Relaxed structures: HfC

Biaxial strain was applied to HfC in the (11-20) plane. Positive strain is tensile. The atoms and the rest of the lattice relaxed, so that the only stress is the imposed one.

HfC (R3m), -2.4% biaxial strain in the (11-20) plane, relaxed in PBEsol:
{"group": "Cm", "cell": {"a": 6.086, "b": 3.735, "c": 29.577, "beta": 93.93}, "sites": [["C", "2a", 0.0272, 0.5, 0.5668], ["C", "2a", 0.0865, 0, 0.2932], ["C", "2a", 0.1029, 0.5, 0.7459], ["C", "2a", 0.1377, 0, 0.4723], ["C", "2a", 0.2182, 0.5, 0.1114], ["C", "2a", 0.267, 0.5, 0.385], ["C", "2a", 0.2818, 0, 0.8404], ["C", "2a", 0.3333, 0, 0.0195], ["C", "2a", 0.4074, 0, 0.1987], ["C", "2a", 0.4132, 0.5, 0.6585], ["C", "2a", 0.4624, 0.5, 0.9322], ["Hf", "2a", 0.0643, 0.5, 0.6405], ["Hf", "2a", 0.1034, 0, 0.3669], ["Hf", "2a", 0.1176, 0.5, 0.8196], ["Hf", "2a", 0.1768, 0, 0.546], ["Hf", "2a", 0.2446, 0.5, 0.1829], ["Hf", "2a", 0.2898, 0.5, 0.4565], ["Hf", "2a", 0.2989, 0, 0.9141], ["Hf", "2a", 0.3693, 0, 0.0933], ["Hf", "2a", 0.4223, 0, 0.2724], ["Hf", "2a", 0.4401, 0.5, 0.73], ["Hf", "2a", 0.4854, 0.5, 0.0037]]}

HfC (R3m), -1.2% biaxial strain in the (11-20) plane, relaxed in PBEsol:
{"group": "Cm", "cell": {"a": 6.161, "b": 3.662, "c": 29.941, "beta": 93.93}, "sites": [["C", "2a", 0.0246, 0.5, 0.5672], ["C", "2a", 0.091, 0.5, 0.7464], ["C", "2a", 0.0929, 0, 0.2937], ["C", "2a", 0.1494, 0, 0.4729], ["C", "2a", 0.2101, 0.5, 0.1118], ["C", "2a", 0.2809, 0, 0.8407], ["C", "2a", 0.283, 0.5, 0.3854], ["C", "2a", 0.3373, 0, 0.02], ["C", "2a", 0.398, 0.5, 0.6588], ["C", "2a", 0.403, 0, 0.1994], ["C", "2a", 0.471, 0.5, 0.9324], ["Hf", "2a", 0.054, 0.5, 0.6399], ["Hf", "2a", 0.1112, 0.5, 0.8192], ["Hf", "2a", 0.1141, 0, 0.3664], ["Hf", "2a", 0.1798, 0, 0.5457], ["Hf", "2a", 0.2348, 0.5, 0.1826], ["Hf", "2a", 0.3021, 0, 0.9135], ["Hf", "2a", 0.3062, 0.5, 0.4561], ["Hf", "2a", 0.3662, 0, 0.0928], ["Hf", "2a", 0.4228, 0.5, 0.7295], ["Hf", "2a", 0.4232, 0, 0.2722], ["Hf", "2a", 0.4942, 0.5, 0.0031]]}

HfC (R3m), +1.2% biaxial strain in the (11-20) plane, relaxed in PBEsol:
{"group": "Cm", "cell": {"a": 6.311, "b": 3.549, "c": 30.668, "beta": 93.93}, "sites": [["C", "2a", 0.0208, 0.5, 0.5677], ["C", "2a", 0.0768, 0.5, 0.7474], ["C", "2a", 0.1013, 0, 0.2943], ["C", "2a", 0.1633, 0, 0.474], ["C", "2a", 0.1994, 0.5, 0.1125], ["C", "2a", 0.2806, 0, 0.8411], ["C", "2a", 0.3036, 0.5, 0.3858], ["C", "2a", 0.3421, 0, 0.0207], ["C", "2a", 0.3784, 0.5, 0.6592], ["C", "2a", 0.3977, 0, 0.2006], ["C", "2a", 0.4827, 0.5, 0.9326], ["Hf", "2a", 0.0059, 0, 0.0022], ["Hf", "2a", 0.0416, 0.5, 0.639], ["Hf", "2a", 0.1033, 0.5, 0.8188], ["Hf", "2a", 0.1269, 0, 0.3656], ["Hf", "2a", 0.1834, 0, 0.5454], ["Hf", "2a", 0.2217, 0.5, 0.1821], ["Hf", "2a", 0.3061, 0, 0.9124], ["Hf", "2a", 0.327, 0.5, 0.4555], ["Hf", "2a", 0.3626, 0, 0.0921], ["Hf", "2a", 0.4008, 0.5, 0.7288], ["Hf", "2a", 0.424, 0, 0.2721]]}

HfC (R3m), +2.4% biaxial strain in the (11-20) plane, relaxed in PBEsol:
{"group": "Cm", "cell": {"a": 6.385, "b": 3.505, "c": 31.032, "beta": 93.93}, "sites": [["C", "2a", 0.0135, 0, 0.0673], ["C", "2a", 0.1037, 0.5, 0.7989], ["C", "2a", 0.1276, 0, 0.3407], ["C", "2a", 0.1565, 0.5, 0.979], ["C", "2a", 0.1901, 0, 0.614], ["C", "2a", 0.2193, 0.5, 0.1588], ["C", "2a", 0.304, 0, 0.8873], ["C", "2a", 0.3328, 0.5, 0.5255], ["C", "2a", 0.3961, 0.5, 0.7054], ["C", "2a", 0.4272, 0, 0.2522], ["C", "2a", 0.4805, 0, 0.4321], ["Hf", "2a", 0.0759, 0.5, 0.728], ["Hf", "2a", 0.106, 0, 0.2715], ["Hf", "2a", 0.1382, 0.5, 0.9081], ["Hf", "2a", 0.1667, 0, 0.5448], ["Hf", "2a", 0.1929, 0.5, 0.088], ["Hf", "2a", 0.2825, 0, 0.8181], ["Hf", "2a", 0.3154, 0.5, 0.4547], ["Hf", "2a", 0.3695, 0.5, 0.6346], ["Hf", "2a", 0.3992, 0, 0.1814], ["Hf", "2a", 0.4618, 0, 0.3614], ["Hf", "2a", 0.4904, 0.5, 0.9981]]}

HfC (R3m), +2.4% biaxial strain in the (11-20) plane, other dimensions held, relaxed in PBEsol:
{"group": "Cm", "cell": {"a": 6.385, "b": 3.6, "c": 31.032, "beta": 93.93}, "sites": [["C", "2a", 0.0183, 0, 0.0674], ["C", "2a", 0.1017, 0.5, 0.7993], ["C", "2a", 0.1204, 0, 0.3408], ["C", "2a", 0.1582, 0.5, 0.9792], ["C", "2a", 0.1976, 0, 0.6141], ["C", "2a", 0.2197, 0.5, 0.1589], ["C", "2a", 0.2997, 0, 0.8875], ["C", "2a", 0.3374, 0.5, 0.5259], ["C", "2a", 0.399, 0.5, 0.7056], ["C", "2a", 0.4224, 0, 0.2525], ["C", "2a", 0.4789, 0, 0.4323], ["Hf", "2a", 0.0758, 0.5, 0.7279], ["Hf", "2a", 0.0981, 0, 0.2713], ["Hf", "2a", 0.137, 0.5, 0.9079], ["Hf", "2a", 0.1742, 0, 0.5447], ["Hf", "2a", 0.1944, 0.5, 0.0876], ["Hf", "2a", 0.2773, 0, 0.818], ["Hf", "2a", 0.3169, 0.5, 0.4546], ["Hf", "2a", 0.3737, 0.5, 0.6344], ["Hf", "2a", 0.3964, 0, 0.1812], ["Hf", "2a", 0.4577, 0, 0.361], ["Hf", "2a", 0.495, 0.5, 0.9979]]}
